Relaxed structures: TaW

The outermost plane of Ta on both faces of a (100) film of TaW was replaced by Ti, Nb or Mo. The film has 10 atoms in its cell. They relaxed, at the in-plane lattice that an earlier step gave it.

A (100) film of TaW, about 8 Å thick, relaxed in PBEsol:
10
Lattice="4.5632 0 0 0 4.5136 0 0 0 19.4081" pbc="T T F"
Ta 2.282 0 6.581
W 0 2.257 6.762
Ta 0 0 8.072
W 2.282 2.257 8.069
Ta 2.282 0 9.704
W 0 2.257 9.704
Ta 0 0 11.337
W 2.282 2.257 11.339
W 0 2.257 12.647
Ta 2.282 0 12.827

A (100) film of TaW, about 8 Å thick, with Ti for the outermost Ta, relaxed in PBEsol:
10
Lattice="4.5632 0 0 0 4.5136 0 0 0 19.2467" pbc="T T F"
Ti 2.282 0 6.509
W 0 2.257 6.694
Ta 0 0 7.992
W 2.282 2.257 7.989
Ta 2.282 0 9.623
W 0 2.257 9.623
Ta 0 0 11.254
W 2.282 2.257 11.258
W 0 2.257 12.553
Ti 2.282 0 12.738

A (100) film of TaW, about 8 Å thick, with Nb for the outermost Ta, relaxed in PBEsol:
10
Lattice="4.5632 0 0 0 4.5136 0 0 0 19.2467" pbc="T T F"
Nb 2.282 0 6.475
W 0 2.257 6.682
Ta 0 0 7.991
W 2.282 2.257 7.989
Ta 2.282 0 9.623
W 0 2.257 9.623
Ta 0 0 11.256
W 2.282 2.257 11.258
W 0 2.257 12.565
Nb 2.282 0 12.772

A (100) film of TaW, about 8 Å thick, with Mo for the outermost Ta, relaxed in PBEsol:
10
Lattice="4.5632 0 0 0 4.5136 0 0 0 19.2467" pbc="T T F"
Mo 2.282 0 6.629
W 0 2.257 6.645
Ta 0 0 7.992
W 2.282 2.257 7.989
Ta 2.282 0 9.623
W 0 2.257 9.623
Ta 0 0 11.255
W 2.282 2.257 11.257
Mo 2.282 0 12.618
W 0 2.257 12.602
